Relaxed structures: MgCdZn2O4

In MgCdZn2O4, one Zn atom in 8 (site 2 of 2) was replaced by Li, Al or Ga. All runs used one cell of 32 atoms, in which the atoms and the lattice relaxed.

MgCdZn2O4 (Pm), relaxed in PBE (VASP):
{"group": "Pm", "cell": {"a": 5.44, "b": 3.361, "c": 5.868, "beta": 90.51}, "sites": [["Cd", "1a", 0.0047, 0, 0.3401], ["Mg", "1b", 0.5018, 0.5, 0.1599], ["O", "1a", 0.4151, 0, 0.3312], ["O", "1a", 0.8674, 0, 0.6911], ["O", "1b", 0.373, 0.5, 0.8331], ["O", "1b", 0.8621, 0.5, 0.1412], ["Zn", "1a", 0.4965, 0, 0.6702], ["Zn", "1b", 0.0007, 0.5, 0.8333]]}

Li substituting for Zn (site 2 of 2) in MgCdZn2O4 (Pm), 1 in 8, spin-polarized, relaxed in PBE (VASP):
32
Lattice="-5.4143 0 5.8013 5.4687 0 5.8515 -5.4415 6.7009 -0.0251" pbc="T T T"
O -3.416 5.03 0.96
O -6.173 6.681 1.749
Zn -2.711 3.35 1.905
Cd 0.055 0.02 3.787
Cd 0.055 3.33 3.787
O -3.174 0.003 3.882
Cd -5.404 3.326 3.864
O -3.174 3.347 3.882
O -3.16 6.699 3.89
Mg -2.701 1.675 4.903
Mg 2.77 1.675 4.923
Mg -8.131 5.033 4.855
Mg -2.689 5.018 4.88
O -0.719 1.675 4.991
O -0.717 4.992 4.99
O -6.159 5.059 4.965
Li -5.403 1.675 6.759
O -3.348 1.675 6.793
Zn 0.028 1.675 6.803
O 2.038 1.675 6.82
Zn -5.411 5.011 6.783
O -3.389 5.021 6.786
Zn 0.03 5.041 6.808
O -6.146 3.371 7.575
O -0.676 3.353 7.634
O -6.117 6.698 7.609
Zn -2.719 0.036 7.721
Zn -2.719 3.315 7.721
Zn 2.757 0.001 7.756
Cd 0.064 0.025 9.716
O -3.133 3.353 9.716
O -0.697 1.675 10.861

Al substituting for Zn (site 2 of 2) in MgCdZn2O4 (Pm), 1 in 8, relaxed in PBE (VASP):
32
Lattice="-5.3871 0 5.8591 5.4495 0 5.9175 -5.4183 6.6846 -0.0292" pbc="T T T"
O -3.381 5.001 0.96
O -0.63 0.163 1.758
Zn -2.713 3.328 1.926
Cd -5.363 3.33 3.833
Cd 0.038 0.006 3.909
O 2.287 0.019 3.949
O -3.119 3.347 3.906
Cd 0.038 3.336 3.909
O -8.538 6.68 3.876
Mg -2.698 1.671 4.928
Mg -8.088 5.004 4.899
Mg -2.67 5.023 4.928
Mg 2.767 1.671 4.973
O -6.129 4.989 5.029
O -0.753 1.671 5.087
O -0.711 5.038 5.058
O -6.077 1.671 5.179
Al -5.401 1.671 6.828
O -3.574 1.671 6.816
Zn -5.373 5.007 6.837
O -3.349 5.026 6.848
Zn 0.044 1.671 6.878
O 2.068 1.671 6.871
Zn 0.045 5.019 6.867
O -6.017 3.179 7.617
O -0.711 3.355 7.702
O -6.129 6.672 7.673
Zn 2.737 0.014 7.843
Zn -2.715 3.363 7.827
Zn -8.134 6.664 7.798
Cd 0.087 0.012 9.75
O -3.1 3.323 9.808

Ga substituting for Zn (site 2 of 2) in MgCdZn2O4 (Pm), 1 in 8, relaxed in PBE (VASP):
32
Lattice="-5.4174 0 5.8671 5.4742 0 5.92 -5.4458 6.7088 -0.0265" pbc="T T T"
O -3.404 5.022 0.962
O -0.672 0.091 1.791
Zn -2.747 3.346 1.93
Cd -5.386 3.358 3.837
O -3.145 3.359 3.916
Cd 0.045 3.357 3.922
O -8.59 6.704 3.889
Cd -5.401 6.706 3.895
O 2.291 0.01 3.952
Mg -2.692 1.677 4.92
Mg -8.13 5.025 4.91
Mg -2.684 5.038 4.936
Mg 2.756 1.677 4.966
O -6.169 5.007 5.039
O -0.745 1.677 5.08
O -0.724 5.056 5.065
Ga -5.427 1.677 6.843
O -3.507 1.677 6.833
Zn -5.4 5.042 6.842
Zn 0.038 1.677 6.882
O 2.071 1.677 6.877
O -3.376 5.041 6.855
Zn 0.046 5.021 6.869
O -6.089 3.264 7.658
O -0.71 3.36 7.708
O -6.156 6.703 7.681
Zn -2.715 3.384 7.84
Zn -8.161 6.679 7.814
Zn 2.727 0.009 7.85
Cd -5.358 6.705 9.731
O -3.127 3.344 9.819
O -0.668 1.677 11.033
